Relaxed structures: La3Ni3Ge2

The outermost plane of La on both faces of a (001) film of La3Ni3Ge2 was replaced by Sc, Y or Pr. The film has 8 atoms in its cell. They relaxed, at the in-plane lattice that an earlier step gave it.

A (001) film of La3Ni3Ge2, about 8 Å thick (on the ordered crystal's own axes), relaxed in PBEsol (our DFT code):
8
Lattice="4.1853 0 0 -2.0926 5.1373 0 0 0 19.0097" pbc="T T F"
Ni 0 0.737 6.76
La 0 3.643 7.056
Ge 2.093 1.517 7.366
La 0 0.472 9.505
Ni 2.093 2.684 9.505
Ge 2.093 1.517 11.644
La 0 3.643 11.954
Ni 0 0.737 12.25

A (001) film of La3Ni3Ge2, about 8 Å thick (on the ordered crystal's own axes), relaxed in vdW-DF2 (VASP):
8
Lattice="4.1853 0 0 -2.0926 5.1373 0 0 0 19.0097" pbc="T T F"
Ni 0 0.687 6.398
La 0 3.702 6.406
Ge 2.093 1.549 7.302
La 0 0.402 9.505
Ni 2.093 2.671 9.505
Ge 2.093 1.549 11.708
Ni 0 0.687 12.612
La 0 3.702 12.603

A (001) film of La3Ni3Ge2, about 8 Å thick (on the ordered crystal's own axes), relaxed in r2SCAN (our DFT code):
8
Lattice="4.1853 0 0 -2.0926 5.1373 0 0 0 19.0097" pbc="T T F"
Ni 0 0.721 6.721
La 0 3.667 6.847
Ge 2.093 1.536 7.338
La 0 0.454 9.505
Ni 2.093 2.649 9.505
Ge 2.093 1.536 11.672
La 0 3.667 12.163
Ni 0 0.721 12.289

A (001) film of La3Ni3Ge2, about 8 Å thick (on the ordered crystal's own axes), with Sc for the outermost La, relaxed in PBEsol (our DFT code):
8
Lattice="4.1853 0 0 -2.0926 5.1373 0 0 0 18.4834" pbc="T T F"
Ni 0 0.721 6.709
Ge 2.093 1.565 7.04
Sc 0 3.521 7.432
La 0 0.557 9.242
Ni 2.093 2.777 9.242
Sc 0 3.521 11.051
Ge 2.093 1.565 11.444
Ni 0 0.721 11.774

A (001) film of La3Ni3Ge2, about 8 Å thick (on the ordered crystal's own axes), with Sc for the outermost La, relaxed in vdW-DF2 (VASP):
8
Lattice="4.1853 0 0 -2.0926 5.1373 0 0 0 18.4834" pbc="T T F"
Ni 0 0.48 6.434
Ge 2.093 1.611 6.742
Sc 0 3.623 7.138
La 0 0.671 9.242
Ni 2.093 2.851 9.242
Sc 0 3.623 11.345
Ge 2.093 1.611 11.741
Ni 0 0.48 12.049

A (001) film of La3Ni3Ge2, about 8 Å thick (on the ordered crystal's own axes), with Sc for the outermost La, relaxed in r2SCAN (our DFT code):
8
Lattice="4.1853 0 0 -2.0926 5.1373 0 0 0 18.4834" pbc="T T F"
Ni 0 0.764 6.619
Ge 2.093 1.561 6.999
Sc 0 3.507 7.347
La 0 0.534 9.242
Ni 2.093 2.752 9.242
Sc 0 3.507 11.136
Ge 2.093 1.561 11.485
Ni 0 0.764 11.864

A (001) film of La3Ni3Ge2, about 8 Å thick (on the ordered crystal's own axes), with Y for the outermost La, relaxed in PBEsol (our DFT code):
8
Lattice="4.1853 0 0 -2.0926 5.1373 0 0 0 18.4834" pbc="T T F"
Ni 0 0.689 6.574
Ge 2.093 1.521 6.996
Y 0 3.608 7.168
La 0 0.591 9.242
Ni 2.093 2.721 9.242
Y 0 3.608 11.316
Ge 2.093 1.521 11.487
Ni 0 0.689 11.909

A (001) film of La3Ni3Ge2, about 8 Å thick (on the ordered crystal's own axes), with Y for the outermost La, relaxed in vdW-DF2 (VASP):
8
Lattice="4.1853 0 0 -2.0926 5.1373 0 0 0 18.4834" pbc="T T F"
Ni 0 0.511 6.306
Ge 2.093 1.531 6.638
Y 0 3.618 6.967
La 0 0.719 9.242
Ni 2.093 2.91 9.242
Y 0 3.618 11.516
Ge 2.093 1.531 11.846
Ni 0 0.511 12.177

A (001) film of La3Ni3Ge2, about 8 Å thick (on the ordered crystal's own axes), with Y for the outermost La, relaxed in r2SCAN (our DFT code):
8
Lattice="4.1853 0 0 -2.0926 5.1373 0 0 0 18.4834" pbc="T T F"
Ni 0 0.703 6.494
Ge 2.093 1.51 6.94
Y 0 3.603 7.078
La 0 0.608 9.242
Ni 2.093 2.71 9.242
Y 0 3.603 11.405
Ge 2.093 1.51 11.543
Ni 0 0.703 11.989
